Relaxed structures: Cd2ZnS2Se

The amount of As in Cd2ZnS2Se was varied, by putting it in place of one S atom (next to 3 Cd and 1 Zn) in cells of 24 and 12 atoms. In each cell the atoms and the lattice relaxed.

As substituting for S (next to 3 Cd and 1 Zn) in Cd2ZnS2Se (P3m1), 12.5% As, spin-polarized, relaxed in PBE (GPAW):
{"group": "P3m1", "cell": {"a": 8.269, "c": 10.269}, "sites": [["As", "1a", 0, 0, 0.7666], ["Cd", "1b", "1/3", "2/3", 0.6759], ["Cd", "1c", "2/3", "1/3", 0.3248], ["Cd", "3d", 0.1679, 0.3358, 0.3347], ["Cd", "3d", 0.3354, 0.1677, 0.6667], ["S", "1b", "1/3", "2/3", 0.4271], ["S", "3d", 0.3367, 0.1684, 0.4181], ["S", "3d", 0.5005, 0.001, 0.7612], ["Se", "1c", "2/3", "1/3", 0.0659], ["Se", "3d", 0.1685, 0.337, 0.0743], ["Zn", "1a", 0, 0, 0.0006], ["Zn", "3d", 0.0011, 0.5005, 0.9914]]}

As substituting for S (next to 3 Cd and 1 Zn) in Cd2ZnS2Se (P3m1), 25% As, spin-polarized, relaxed in PBE (GPAW):
12
Lattice="2.0595 0 3.5671 2.0595 0 -3.5671 0 20.8346 0" pbc="T T T"
Se 2.059 0.665 -1.189
Cd 2.059 3.331 -1.189
Se 2.059 11.313 -1.189
Cd 2.059 13.978 -1.189
As 0 8.011 0
Zn 0 10.479 0
S 0 18.351 0
Zn 0 20.696 0
S 2.059 4.252 1.189
Cd 2.059 6.796 1.189
S 2.059 14.898 1.189
Cd 2.059 17.445 1.189
